Relaxed structures: VPt3S2Se6

In a sheet of VPt3S2Se6, one S atom in 6 (next to 3 Pt) was replaced by P or Bi. All runs used one cell of 36 atoms, in which the atoms and the in-plane lattice relaxed.

A sheet of VPt3S2Se6, spin-polarized, relaxed in r2SCAN:
36
Lattice="12.2476 0 0 0 10.841 0 0 0 15.9379" pbc="T T F"
Se 8.177 0 6.302
Se 8.177 3.614 6.302
Se 8.177 7.227 6.302
Se 5.167 1.807 6.704
Se 11.176 1.807 6.668
Se 5.167 5.421 6.704
Se 11.176 5.421 6.668
Se 5.167 9.034 6.704
Se 11.176 9.034 6.668
S 2.018 0 6.89
S 2.018 3.614 6.89
S 2.018 7.227 6.89
Pt 8.979 1.807 7.914
Pt 8.979 5.421 7.914
Pt 8.979 9.034 7.914
V 6.486 0 7.993
V 6.486 3.614 7.993
V 6.486 7.227 7.993
Pt 12.203 0 8.071
Pt 3.097 1.807 8.077
Pt 12.203 3.614 8.071
Pt 3.097 5.421 8.077
Pt 12.203 7.227 8.071
Pt 3.097 9.034 8.077
Se 4.23 0 9.332
Se 10.015 0 9.296
Se 4.23 3.614 9.332
Se 10.015 3.614 9.296
Se 4.23 7.227 9.332
Se 10.015 7.227 9.296
S 7.09 1.807 9.424
S 7.09 5.421 9.424
S 7.09 9.034 9.424
Se 0.97 1.807 9.462
Se 0.97 5.421 9.462
Se 0.97 9.034 9.462

A sheet of VPt3S2Se6, spin-polarized, relaxed in PBEsol:
36
Lattice="12.1501 0 0 0 10.7382 0 0 0 15.9379" pbc="T T F"
Se 8.085 0 6.281
Se 8.085 3.579 6.281
Se 8.085 7.159 6.281
Se 5.17 1.79 6.729
Se 11.05 1.79 6.677
Se 5.17 5.369 6.729
Se 11.05 5.369 6.677
Se 5.17 8.948 6.729
Se 11.05 8.948 6.677
S 2.002 0 6.9
S 2.002 3.579 6.9
S 2.002 7.159 6.9
Pt 8.862 1.79 7.916
Pt 8.862 5.369 7.916
Pt 8.862 8.948 7.916
V 6.481 0 8.013
V 6.481 3.579 8.013
V 6.481 7.159 8.013
Pt 12.094 0 8.065
Pt 3.087 1.79 8.067
Pt 12.094 3.579 8.065
Pt 3.087 5.369 8.067
Pt 12.094 7.159 8.065
Pt 3.087 8.948 8.067
Se 4.238 0 9.305
Se 9.926 0 9.297
Se 4.238 3.579 9.305
Se 9.926 3.579 9.297
Se 4.238 7.159 9.305
Se 9.926 7.159 9.297
Se 0.967 1.79 9.443
S 7.014 1.79 9.441
Se 0.967 5.369 9.443
S 7.014 5.369 9.441
Se 0.967 8.948 9.443
S 7.014 8.948 9.441

P substituting for S (next to 3 Pt) in a sheet of VPt3S2Se6, 1 in 6, spin-polarized, relaxed in r2SCAN:
36
Lattice="12.2751 0 0 0 10.8745 0 0 0 15.9379" pbc="T T F"
Se 8.201 0 6.305
Se 8.188 3.632 6.316
Se 8.188 7.242 6.316
Se 5.203 1.83 6.675
Se 11.182 1.808 6.681
Se 5.176 5.437 6.717
Se 11.204 5.437 6.663
Se 5.203 9.044 6.675
Se 11.182 9.067 6.681
S 2.022 3.651 6.874
S 2.022 7.224 6.874
P 2.048 0 7.039
Pt 8.982 1.813 7.926
Pt 9.012 5.437 7.918
Pt 8.982 9.061 7.926
V 6.494 0 7.968
Pt 3.109 1.836 8.021
V 6.497 3.645 8.014
V 6.497 7.229 8.014
Pt 3.109 9.039 8.021
Pt 12.23 0 8.066
Pt 12.23 3.627 8.058
Pt 3.103 5.437 8.079
Pt 12.23 7.247 8.058
Se 4.223 0 9.27
Se 9.958 0 9.345
Se 10.043 3.62 9.292
Se 10.043 7.255 9.292
Se 0.995 1.816 9.427
S 7.076 1.812 9.411
Se 4.273 3.674 9.37
S 7.143 5.437 9.443
Se 4.273 7.2 9.37
Se 0.995 9.058 9.427
S 7.076 9.063 9.411
Se 0.967 5.437 9.451

P substituting for S (next to 3 Pt) in a sheet of VPt3S2Se6, 1 in 6, spin-polarized, relaxed in PBEsol:
36
Lattice="12.1659 0 0 0 10.7238 0 0 0 15.9379" pbc="T T F"
Se 8.077 0 6.293
Se 8.07 3.595 6.294
Se 8.07 7.129 6.294
Se 5.213 1.808 6.725
Se 11.044 1.778 6.683
Se 5.16 5.362 6.709
Se 11.068 5.362 6.664
Se 5.213 8.915 6.725
Se 11.044 8.946 6.683
P 2.034 0 6.941
S 1.997 3.578 6.874
S 1.997 7.146 6.874
Pt 8.841 1.793 7.922
Pt 8.886 5.362 7.927
Pt 8.841 8.931 7.922
V 6.492 0 8.027
Pt 3.104 1.803 8.037
V 6.489 3.673 8.049
Pt 3.081 5.362 8.032
V 6.489 7.051 8.049
Pt 3.104 8.921 8.037
Pt 12.117 0 8.064
Pt 12.111 3.571 8.05
Pt 12.111 7.153 8.05
Se 4.224 0 9.266
Se 9.841 0 9.328
Se 9.948 3.562 9.291
Se 4.293 3.663 9.347
Se 4.293 7.061 9.347
Se 9.948 7.162 9.291
Se 1.004 1.78 9.403
S 6.977 1.817 9.427
Se 0.979 5.362 9.421
Se 1.004 8.944 9.403
S 6.977 8.907 9.427
S 7.093 5.362 9.523

Bi substituting for S (next to 3 Pt) in a sheet of VPt3S2Se6, 1 in 6, spin-polarized, relaxed in r2SCAN:
36
Lattice="12.3388 0 0 0 10.8564 0 0 0 15.9379" pbc="T T F"
Bi 2.084 0 6.378
Se 8.212 0 6.367
Se 8.184 3.643 6.397
Se 8.184 7.213 6.397
Se 5.274 1.846 6.696
Se 11.17 1.818 6.676
Se 11.245 5.428 6.657
Se 5.274 9.01 6.696
Se 11.17 9.038 6.676
S 2.038 3.649 6.846
Se 5.217 5.428 6.75
S 2.038 7.207 6.846
V 6.518 0 8.032
Pt 12.23 0 7.997
Pt 9.003 1.814 7.975
Pt 3.165 1.882 8.013
Pt 12.298 3.613 8.03
Pt 9.091 5.428 7.957
Pt 12.298 7.243 8.03
Pt 3.165 8.974 8.013
Pt 9.003 9.042 7.975
V 6.515 3.691 8.132
Pt 3.116 5.428 8.059
V 6.515 7.166 8.132
Se 4.208 0 9.229
Se 1.029 1.768 9.323
Se 10.138 3.601 9.31
Se 10.138 7.255 9.31
Se 1.029 9.089 9.323
Se 9.973 0 9.406
Se 4.326 3.749 9.437
Se 0.981 5.428 9.414
Se 4.326 7.108 9.437
S 7.091 1.813 9.469
S 7.274 5.428 9.547
S 7.091 9.043 9.469

Bi substituting for S (next to 3 Pt) in a sheet of VPt3S2Se6, 1 in 6, spin-polarized, relaxed in PBEsol:
36
Lattice="12.2354 0 0 0 10.7622 0 0 0 15.9379" pbc="T T F"
Se 8.113 0 6.343
Bi 2.058 0 6.393
Se 8.094 3.617 6.367
Se 8.094 7.145 6.367
Se 5.291 1.846 6.742
Se 11.045 1.804 6.678
Se 11.114 5.381 6.672
Se 5.291 8.916 6.742
Se 11.045 8.958 6.678
Se 5.211 5.381 6.777
S 2.019 3.62 6.863
S 2.019 7.142 6.863
Pt 12.094 0 8.001
Pt 8.878 1.801 7.965
Pt 3.163 1.875 8.014
Pt 12.181 3.581 8.026
Pt 8.959 5.381 7.967
Pt 12.181 7.181 8.026
Pt 3.163 8.887 8.014
Pt 8.878 8.961 7.965
V 6.518 0 8.065
V 6.524 3.699 8.139
Pt 3.103 5.381 8.055
V 6.524 7.063 8.139
Se 4.213 0 9.199
Se 1.025 1.746 9.297
Se 10.035 3.566 9.301
Se 10.035 7.196 9.301
Se 1.025 9.016 9.297
Se 9.866 0 9.383
Se 4.327 3.707 9.408
Se 0.974 5.381 9.397
Se 4.327 7.055 9.408
S 7.005 1.816 9.474
S 7.005 8.947 9.474
S 7.194 5.381 9.597
